Relaxed structures: SrCaGe

In SrCaGe, one Sr atom in 9 was replaced by Na or La. All runs used one cell of 27 atoms, in which the atoms and the lattice relaxed.

SrCaGe (P31m), relaxed in r2SCAN+rVV10:
{"group": "P31m", "cell": {"a": 8.058, "c": 4.837}, "sites": [["Ca", "3c", 0, 0.743, 0.5], ["Ge", "1a", 0, 0, 0], ["Ge", "2b", "1/3", "2/3", 0.5001], ["Sr", "3c", 0, 0.4187, 0]]}

Na substituting for Sr in SrCaGe (P31m), 1 in 9, relaxed in r2SCAN:
27
Lattice="8.0952 0 -4.7787 4.0495 -7.0566 4.7819 -4.0495 -7.0566 -4.7819" pbc="T T T"
Ca 2.003 -7.057 -7.18
Ca 5.14 -8.826 -7.098
Ca 5.14 -5.287 -7.098
Sr 6.456 -11.174 -4.77
Sr 2.349 -9.997 -4.781
Ge -4.02 -7.057 -4.781
Sr -0.638 -7.057 -4.795
Ge 3.955 -7.057 -4.759
Na 7.309 -7.057 -4.755
Sr 2.349 -4.116 -4.781
Sr 6.456 -2.939 -4.77
Ca 9.978 -7.057 -2.501
Ca 1.032 -12.333 -2.41
Ge 4.06 -11.758 -2.405
Ge 0.016 -9.458 -2.43
Ca 5.097 -8.833 -2.437
Ca 5.097 -5.28 -2.437
Ge 0.016 -4.655 -2.43
Ge 4.06 -2.355 -2.405
Ca 1.032 -1.781 -2.41
Ge 8.117 -9.46 -2.331
Ca 1.879 -7.057 -2.282
Ge 8.117 -4.653 -2.331
Sr 2.329 -10.015 -0.009
Ge 4.076 -7.057 -0.017
Sr 7.446 -7.057 -0.008
Sr 2.329 -4.099 -0.009

Na substituting for Sr in SrCaGe (P31m), 1 in 9, relaxed in PBEsol:
27
Lattice="8.0224 0 -4.7255 4.0129 -6.9977 4.7283 -4.0129 -6.9977 -4.7283" pbc="T T T"
Ca 1.988 -6.998 -7.103
Ca 5.087 -8.746 -7.018
Ca 5.087 -5.249 -7.018
Sr 6.398 -11.079 -4.718
Sr 2.325 -9.918 -4.728
Ge -3.984 -6.998 -4.729
Sr -0.627 -6.998 -4.742
Ge 3.906 -6.998 -4.703
Na 7.252 -6.998 -4.7
Sr 2.325 -4.077 -4.728
Sr 6.398 -2.916 -4.718
Ca 9.904 -6.998 -2.469
Ge 4.024 -11.658 -2.379
Ge 0.016 -9.38 -2.404
Ca 5.044 -8.756 -2.41
Ca 5.044 -5.239 -2.41
Ge 0.016 -4.615 -2.404
Ge 4.024 -2.337 -2.379
Ca 1.021 -1.76 -2.384
Ge 8.046 -9.382 -2.302
Ca 1.872 -6.998 -2.256
Ge 8.046 -4.613 -2.302
Sr 2.307 -9.938 -0.008
Ge 4.044 -6.998 -0.019
Sr 7.383 -6.998 -0.01
Sr 2.307 -4.058 -0.008
Ca 5.034 -5.238 2.344

Na substituting for Sr in SrCaGe (P31m), 1 in 9, relaxed in r2SCAN+rVV10:
27
Lattice="8.0618 0 -4.7571 4.0328 -7.0266 4.7603 -4.0328 -7.0266 -4.7603" pbc="T T T"
Ca 5.117 -8.787 -7.066
Ca 1.993 -7.027 -7.149
Ca 5.117 -5.266 -7.066
Sr 2.337 -9.959 -4.76
Ge -4.004 -7.027 -4.761
Sr -0.631 -7.027 -4.772
Sr 2.337 -4.095 -4.76
Sr 6.428 -11.122 -4.749
Ge 3.936 -7.027 -4.737
Na 7.283 -7.027 -4.734
Sr 6.428 -2.931 -4.749
Ca 9.941 -7.027 -2.489
Ca 1.028 -12.281 -2.398
Ge 4.043 -11.707 -2.393
Ge 0.016 -9.417 -2.417
Ca 5.075 -8.795 -2.427
Ca 5.075 -5.259 -2.427
Ge 0.016 -4.636 -2.417
Ge 4.043 -2.346 -2.393
Ca 1.028 -1.772 -2.398
Ge 8.083 -9.419 -2.322
Ca 1.873 -7.027 -2.269
Ge 8.083 -4.634 -2.322
Sr 2.318 -9.974 -0.008
Ge 4.062 -7.027 -0.017
Sr 7.42 -7.027 -0.009
Sr 2.318 -4.079 -0.008

La substituting for Sr in SrCaGe (P31m), 1 in 9, relaxed in r2SCAN:
27
Lattice="8.102 0 -4.8402 4.0506 -6.9824 4.8395 -4.0506 -6.9824 -4.8395" pbc="T T T"
Ca 5.069 -8.791 -7.272
Ca 5.069 -5.174 -7.272
Ca 1.955 -6.982 -7.249
La 7.433 -6.982 -4.855
Sr 6.387 -11.05 -4.847
Sr 2.356 -9.918 -4.835
Sr -0.674 -6.982 -4.812
Ge 4.144 -6.982 -4.848
Sr 2.356 -4.047 -4.835
Sr 6.387 -2.914 -4.847
Ge 8.09 -9.262 -2.5
Ge 8.09 -4.703 -2.5
Ca 1.045 -12.166 -2.404
Ge 4.045 -11.633 -2.41
Ge -0.018 -9.261 -2.351
Ca 5.1 -8.782 -2.424
Ca 2 -6.982 -2.414
Ca 10.09 -6.982 -2.437
Ca 5.1 -5.183 -2.424
Ge -0.018 -4.703 -2.351
Ge 4.045 -2.331 -2.41
Ca 1.045 -1.799 -2.404
Sr 2.364 -9.897 0.003
Ge 4.066 -6.982 0.004
Sr 7.445 -6.982 -0.013
Ge 12.143 -6.982 0.001
Sr 2.364 -4.068 0.003

La substituting for Sr in SrCaGe (P31m), 1 in 9, relaxed in PBEsol:
27
Lattice="8.024 0 -4.789 4.0115 -6.9125 4.7881 -4.0115 -6.9125 -4.7881" pbc="T T T"
Ca 5.015 -8.696 -7.197
Ca 1.946 -6.912 -7.169
Ca 5.015 -5.129 -7.197
Sr 6.317 -10.936 -4.798
Sr 2.328 -9.82 -4.782
Sr -0.664 -6.912 -4.758
Ge 4.12 -6.912 -4.796
La 7.364 -6.912 -4.805
Sr 2.328 -4.005 -4.782
Sr 6.317 -2.889 -4.798
Ge 8.011 -9.167 -2.483
Ge 8.011 -4.658 -2.483
Ca 1.03 -12.05 -2.378
Ge 4.006 -11.518 -2.383
Ca 5.051 -8.685 -2.397
Ca 1.988 -6.912 -2.384
Ca 9.999 -6.912 -2.418
Ca 5.051 -5.14 -2.397
Ge 4.006 -2.307 -2.383
Ca 1.03 -1.775 -2.378
Ge -0.018 -9.167 -2.319
Ge -0.018 -4.658 -2.319
Sr 2.339 -9.801 0.004
Ge 4.033 -6.912 0.003
Sr 7.381 -6.912 -0.013
Ge 12.024 -6.912 0
Sr 2.339 -4.024 0.004

La substituting for Sr in SrCaGe (P31m), 1 in 9, relaxed in r2SCAN+rVV10:
27
Lattice="8.0648 0 -4.8185 4.032 -6.953 4.8177 -4.032 -6.953 -4.8177" pbc="T T T"
Ca 5.044 -8.753 -7.24
Ca 1.95 -6.953 -7.216
Ca 5.044 -5.153 -7.24
Sr 6.355 -11.002 -4.825
Sr 2.343 -9.879 -4.814
Sr -0.668 -6.953 -4.79
Ge 4.125 -6.953 -4.826
La 7.402 -6.953 -4.833
Sr 2.343 -4.027 -4.814
Sr 6.355 -2.904 -4.825
Ge 8.053 -9.224 -2.487
Ge 8.053 -4.682 -2.487
Ca 1.039 -12.116 -2.393
Ge 4.027 -11.585 -2.399
Ca 5.075 -8.743 -2.412
Ca 1.993 -6.953 -2.404
Ca 10.046 -6.953 -2.425
Ca 5.075 -5.163 -2.412
Ge 4.027 -2.321 -2.399
Ca 1.039 -1.79 -2.393
Ge -0.017 -9.224 -2.343
Ge -0.017 -4.682 -2.343
Sr 2.352 -9.86 0.003
Ge 4.046 -6.953 0.003
Sr 7.414 -6.953 -0.012
Ge 12.088 -6.953 0.001
Sr 2.352 -4.046 0.003
